Relaxed structures: TiGeSi

Biaxial strain was applied to TiGeSi in the (001) plane. Positive strain is tensile. Indices refer to the conventional cell of the ordered crystal (Fdd2). The atoms and the rest of the lattice relaxed, so that the only stress is the imposed one.

TiGeSi (Fdd2), -1.6% biaxial strain in the (001) plane, relaxed in PBEsol (GPAW):
{"group": "Fdd2", "cell": {"a": 4.805, "b": 8.492, "c": 8.385}, "sites": [["Ge", "8a", 0, 0, 0.084], ["Si", "8a", 0, 0, 0.4173], ["Ti", "8a", 0, 0, 0.7487]]}

TiGeSi (Fdd2), -0.8% biaxial strain in the (001) plane, relaxed in PBEsol (GPAW):
{"group": "Fdd2", "cell": {"a": 4.844, "b": 8.561, "c": 8.368}, "sites": [["Ge", "8a", 0, 0, 0.0841], ["Si", "8a", 0, 0, 0.4172], ["Ti", "8a", 0, 0, 0.7487]]}

TiGeSi (Fdd2), +0.8% biaxial strain in the (001) plane, relaxed in PBEsol (GPAW):
{"group": "Fdd2", "cell": {"a": 4.922, "b": 8.699, "c": 8.339}, "sites": [["Ge", "8a", 0, 0, 0.0844], ["Si", "8a", 0, 0, 0.417], ["Ti", "8a", 0, 0, 0.7487]]}

TiGeSi (Fdd2), +1.6% biaxial strain in the (001) plane, relaxed in PBEsol (GPAW):
{"group": "Fdd2", "cell": {"a": 4.961, "b": 8.768, "c": 8.326}, "sites": [["Ge", "8a", 0, 0, 0.0845], ["Si", "8a", 0, 0, 0.4169], ["Ti", "8a", 0, 0, 0.7486]]}

TiGeSi (Fdd2), +1.6% biaxial strain in the (001) plane, other dimensions held, relaxed in PBEsol (GPAW):
{"group": "Fdd2", "cell": {"a": 4.961, "b": 8.768, "c": 8.353}, "sites": [["Ge", "8a", 0, 0, 0.0844], ["Si", "8a", 0, 0, 0.4169], ["Ti", "8a", 0, 0, 0.7486]]}
